Relaxed structures: Sc4CSb2

In Sc4CSb2, one Sb atom in 10 was replaced by Sn, Pb or Bi. All runs used one cell of 35 atoms, in which the atoms and the lattice relaxed.

Sc4CSb2 (I4/mmm), relaxed in HISS:
{"group": "I4/mmm", "cell": {"a": 4.437, "c": 14.722}, "sites": [["C", "2a", 0, 0, 0], ["Sb", "4e", 0, 0, 0.3553], ["Sc", "4c", 0, 0.5, 0], ["Sc", "4e", 0, 0, 0.1534]]}

Sn substituting for Sb in Sc4CSb2 (I4/mmm), 1 in 10, relaxed in r2SCAN:
{"group": "I4", "cell": {"a": 9.957, "c": 14.801}, "sites": [["C", "2a", 0, 0, 0.8009], ["C", "8c", 0.1001, 0.3001, 0.3002], ["Sb", "2a", 0, 0, 0.445], ["Sb", "8c", 0.0995, 0.2998, 0.6554], ["Sb", "8c", 0.0999, 0.3003, 0.9446], ["Sc", "2a", 0, 0, 0.6467], ["Sc", "2a", 0, 0, 0.9539], ["Sc", "4b", 0, 0.5, 0.2995], ["Sc", "8c", 0.0991, 0.2973, 0.1466], ["Sc", "8c", 0.0998, 0.3002, 0.4532], ["Sc", "8c", 0.0999, 0.8002, 0.2998], ["Sc", "8c", 0.1001, 0.8, 0.8], ["Sn", "2a", 0, 0, 0.1556]]}

Sn substituting for Sb in Sc4CSb2 (I4/mmm), 1 in 10, relaxed in PBEsol:
{"group": "I4", "cell": {"a": 9.847, "c": 14.651}, "sites": [["C", "2a", 0, 0, 0.8009], ["C", "8c", 0.1001, 0.3, 0.3001], ["Sb", "2a", 0, 0, 0.4448], ["Sb", "8c", 0.0995, 0.2998, 0.6554], ["Sb", "8c", 0.0999, 0.3002, 0.9446], ["Sc", "2a", 0, 0, 0.6461], ["Sc", "2a", 0, 0, 0.9543], ["Sc", "4b", 0, 0.5, 0.2996], ["Sc", "8c", 0.0995, 0.2984, 0.1461], ["Sc", "8c", 0.0999, 0.3, 0.4537], ["Sc", "8c", 0.1, 0.7999, 0.2998], ["Sc", "8c", 0.1001, 0.8, 0.8], ["Sn", "2a", 0, 0, 0.1556]]}

Sn substituting for Sb in Sc4CSb2 (I4/mmm), 1 in 10, relaxed in HSE06:
{"group": "I4", "cell": {"a": 9.939, "c": 14.744}, "sites": [["C", "2a", 0, 0, 0.2012], ["C", "8c", 0.1001, 0.3001, 0.7001], ["Sb", "2a", 0, 0, 0.8451], ["Sb", "8c", 0.0993, 0.2997, 0.0552], ["Sb", "8c", 0.1, 0.3005, 0.3447], ["Sc", "2a", 0, 0, 0.0467], ["Sc", "2a", 0, 0, 0.3538], ["Sc", "4b", 0, 0.5, 0.1995], ["Sc", "8c", 0.0992, 0.2974, 0.5467], ["Sc", "8c", 0.0998, 0.3001, 0.8532], ["Sc", "8c", 0.0999, 0.8001, 0.6998], ["Sc", "8c", 0.1003, 0.8001, 0.2], ["Sn", "2a", 0, 0, 0.5555]]}

Pb substituting for Sb in Sc4CSb2 (I4/mmm), 1 in 10, relaxed in r2SCAN:
{"group": "I4", "cell": {"a": 9.964, "c": 14.814}, "sites": [["C", "2a", 0, 0, 0.8006], ["C", "8c", 0.1, 0.3001, 0.3002], ["Pb", "2a", 0, 0, 0.1535], ["Sb", "2a", 0, 0, 0.4447], ["Sb", "8c", 0.0998, 0.2997, 0.6555], ["Sb", "8c", 0.0999, 0.3003, 0.9447], ["Sc", "2a", 0, 0, 0.6466], ["Sc", "2a", 0, 0, 0.9527], ["Sc", "4b", 0, 0.5, 0.2999], ["Sc", "8c", 0.1, 0.3001, 0.4532], ["Sc", "8c", 0.1, 0.3001, 0.1468], ["Sc", "8c", 0.1001, 0.8, 0.8], ["Sc", "8c", 0.1002, 0.7996, 0.3001]]}

Pb substituting for Sb in Sc4CSb2 (I4/mmm), 1 in 10, relaxed in PBEsol:
{"group": "I4", "cell": {"a": 9.855, "c": 14.665}, "sites": [["C", "2a", 0, 0, 0.8005], ["C", "8c", 0.1, 0.3, 0.3], ["Pb", "2a", 0, 0, 0.1534], ["Sb", "2a", 0, 0, 0.4445], ["Sb", "8c", 0.0999, 0.3002, 0.9447], ["Sb", "8c", 0.1, 0.2997, 0.6555], ["Sc", "2a", 0, 0, 0.646], ["Sc", "2a", 0, 0, 0.9528], ["Sc", "4b", 0, 0.5, 0.3], ["Sc", "8c", 0.0999, 0.7999, 0.8001], ["Sc", "8c", 0.1, 0.2999, 0.4538], ["Sc", "8c", 0.1003, 0.7993, 0.3002], ["Sc", "8c", 0.1003, 0.3013, 0.1463]]}

Pb substituting for Sb in Sc4CSb2 (I4/mmm), 1 in 10, relaxed in HSE06:
{"group": "I4", "cell": {"a": 9.945, "c": 14.757}, "sites": [["C", "2a", 0, 0, 0.201], ["C", "8c", 0.1, 0.3001, 0.7001], ["Pb", "2a", 0, 0, 0.5535], ["Sb", "2a", 0, 0, 0.8449], ["Sb", "8c", 0.0996, 0.2996, 0.0553], ["Sb", "8c", 0.0999, 0.3005, 0.3447], ["Sc", "2a", 0, 0, 0.0465], ["Sc", "2a", 0, 0, 0.3526], ["Sc", "4b", 0, 0.5, 0.1998], ["Sc", "8c", 0.1, 0.3, 0.5469], ["Sc", "8c", 0.1, 0.3, 0.8532], ["Sc", "8c", 0.1002, 0.7993, 0.7001], ["Sc", "8c", 0.1003, 0.8001, 0.2001]]}

Bi substituting for Sb in Sc4CSb2 (I4/mmm), 1 in 10, relaxed in r2SCAN:
{"group": "I4", "cell": {"a": 9.965, "c": 14.827}, "sites": [["Bi", "2a", 0, 0, 0.5525], ["C", "2a", 0, 0, 0.1993], ["C", "8c", 0.0999, 0.3001, 0.7], ["Sb", "2a", 0, 0, 0.8443], ["Sb", "8c", 0.1, 0.2999, 0.3448], ["Sb", "8c", 0.1007, 0.2999, 0.0555], ["Sc", "2a", 0, 0, 0.0464], ["Sc", "2a", 0, 0, 0.3507], ["Sc", "4b", 0, 0.5, 0.2006], ["Sc", "8c", 0.0998, 0.7999, 0.2], ["Sc", "8c", 0.1003, 0.2998, 0.8533], ["Sc", "8c", 0.1005, 0.799, 0.7006], ["Sc", "8c", 0.1013, 0.3044, 0.5471]]}

Bi substituting for Sb in Sc4CSb2 (I4/mmm), 1 in 10, relaxed in PBEsol:
{"group": "I4", "cell": {"a": 9.853, "c": 14.677}, "sites": [["Bi", "2a", 0, 0, 0.5524], ["C", "2a", 0, 0, 0.1991], ["C", "8c", 0.0999, 0.3001, 0.7], ["Sb", "2a", 0, 0, 0.8442], ["Sb", "8c", 0.1, 0.2998, 0.3448], ["Sb", "8c", 0.1009, 0.2998, 0.0556], ["Sc", "2a", 0, 0, 0.0457], ["Sc", "2a", 0, 0, 0.3512], ["Sc", "4b", 0, 0.5, 0.2006], ["Sc", "8c", 0.0997, 0.7999, 0.2], ["Sc", "8c", 0.1002, 0.2998, 0.854], ["Sc", "8c", 0.1006, 0.799, 0.7006], ["Sc", "8c", 0.1013, 0.3045, 0.5465]]}

Bi substituting for Sb in Sc4CSb2 (I4/mmm), 1 in 10, relaxed in HSE06:
{"group": "I4", "cell": {"a": 9.945, "c": 14.765}, "sites": [["Bi", "2a", 0, 0, 0.1525], ["C", "2a", 0, 0, 0.7995], ["C", "8c", 0.0999, 0.3001, 0.3], ["Sb", "2a", 0, 0, 0.4443], ["Sb", "8c", 0.0999, 0.2999, 0.9449], ["Sb", "8c", 0.1007, 0.2998, 0.6555], ["Sc", "2a", 0, 0, 0.6463], ["Sc", "2a", 0, 0, 0.9507], ["Sc", "4b", 0, 0.5, 0.3006], ["Sc", "8c", 0.1, 0.8, 0.8], ["Sc", "8c", 0.1004, 0.2998, 0.4534], ["Sc", "8c", 0.1006, 0.7987, 0.3005], ["Sc", "8c", 0.1013, 0.3044, 0.1471]]}

Bi substituting for Sb in Sc4CSb2 (I4/mmm), 1 in 10, relaxed in HISS:
{"group": "I4", "cell": {"a": 9.933, "c": 14.747}, "sites": [["Bi", "2a", 0, 0, 0.1527], ["C", "2a", 0, 0, 0.7997], ["C", "8c", 0.0998, 0.3, 0.2999], ["Sb", "2a", 0, 0, 0.4442], ["Sb", "8c", 0.0999, 0.3, 0.9448], ["Sb", "8c", 0.1006, 0.2997, 0.6555], ["Sc", "2a", 0, 0, 0.6462], ["Sc", "2a", 0, 0, 0.9508], ["Sc", "4b", 0, 0.5, 0.3007], ["Sc", "8c", 0.1001, 0.8001, 0.8], ["Sc", "8c", 0.1004, 0.2997, 0.4534], ["Sc", "8c", 0.1007, 0.7985, 0.3005], ["Sc", "8c", 0.1013, 0.3044, 0.1471]]}
